Magnetic moments of Na6Li2Ni5O10 (Cm)

The starting structure is that of Na8Cu5O10 (Cm), with Cu replaced by Ni, and the Na on one of its sites replaced by Li.

Method
VASP relaxed the atoms and the lattice in PBE+U, with PBE PAW potentials (Li_sv, O, Na_pv, Ni_pv), a 520 eV cutoff, Gaussian smearing of 0.05 eV, U = 6.2 eV on Ni d and 4×4×5 k-points along the computed cell's own vectors. r2SCAN was run once at that geometry, with no U, from the same starting spins. The spins are collinear and spin–orbit coupling is left out, so no moment has an orbital part. An atom's moment is the part within a sphere round it, so the atoms' moments needn't add up to the cell's. In a test, such moments on V to Ni lay typically 0.2 to 0.4 μB from measured ordered moments. In a test, a search of spin orders like the one below ended with antiparallel spins for three in four known antiferromagnets, and with parallel ones for seven in eight ferromagnets.

Computing times, on virtual CPUs of a shared Intel Xeon server
Method | k-points | Work | Runs | Total CPU time
PBE+U (VASP) | 4×4×5 | 1 cell of 23 atoms, relaxed | 26 | 63 h
r2SCAN (VASP) | 4×4×5 | 1 cell of 23 atoms, fixed geometry | 1 | 2.3 h
A total includes any relaxation, mostly from another method's geometry, and further runs for band edges, spin states, other properties or references, whose cells and meshes can differ.

The PBE+U formation energy is against the pure elements, each relaxed by the same method but with no U on Ni. It includes the fitted corrections of Wang et al. (2021) that the Materials Project uses: −0.687 eV for each O and −2.541 eV for each Ni. In a test on known compounds, such values lay typically 0.05 eV per atom from measured enthalpies, and over 0.18 in one case of ten. It doesn't show whether the crystal is stable against other compounds.

Results
Net spin moment of the 23-atom cell: PBE+U gives 2.00 μB, r2SCAN gives 2.00 μB
Formation energy: PBE+U gives −1.383 eV/atom
Volume: PBE+U gives 12.51 Å³ per atom

In PBE+U the state given has parallel spins, and a gap at the computed k-points. Its spins started with sizes of 1 μB on Ni. The crystal was first relaxed from a start with parallel spins, and one other pattern of signs was then tried at that geometry. The first state is the one given. The other had antiparallel spins that cancel, and lay 44 meV per atom of Ni above it. An order that wasn't tried may lie lower. The same was done from high starting moments on Ni, which ended 3 meV per atom higher, with up to 1.7 μB on Ni. The relaxation kept the symmetry of the atoms and their starting spins. Any distortions of under 0.02 Å were then averaged out. r2SCAN reached another spin state than PBE+U did.

Structure
The crystal is monoclinic (Cm). Its 23-atom cell in POSCAR format:
Na6Li2Ni5O10
1.0
4.0091 -6.8937 0.0164
4.0091 6.8937 0.0164
-2.0349 0 5.1954
Li O Na Ni
2 10 6 5
Direct
0.4794 0.703 0.5964
0.703 0.4794 0.5964
0.1701 0.5652 0.4781
0.4156 0.4156 0.4664
0.6278 0.831 0.0248
0.831 0.6278 0.0248
0.0052 0.4144 0.9987
0.5652 0.1701 0.4781
0.215 0.215 0.9602
0.7114 0.9251 0.5143
0.4144 0.0052 0.9987
0.9251 0.7114 0.5143
0.0224 0.2615 0.6222
0.4737 0.4737 0.8996
0.688 0.1315 0.8497
0.2615 0.0224 0.6222
0.1315 0.688 0.8497
0.9134 0.9134 0.8701
0.5716 0.9754 0.255
0.199 0.3955 0.2198
0.3955 0.199 0.2198
0.7802 0.7802 0.2804
0.9754 0.5716 0.255

Spin moments in μB, in the same order of atoms:
PBE+U: 0.00 0.00 0.02 0.00 0.02 0.02 −0.06 0.02 0.00 −0.04 −0.06 −0.04 0.00 0.00 0.00 0.00 0.00 0.00 1.08 0.00 0.00 0.00 1.08
r2SCAN: 0.00 0.00 0.11 0.00 0.09 0.09 −0.02 0.11 0.03 −0.01 −0.02 −0.01 0.00 0.00 0.00 0.00 0.00 0.00 0.54 0.18 0.18 0.16 0.54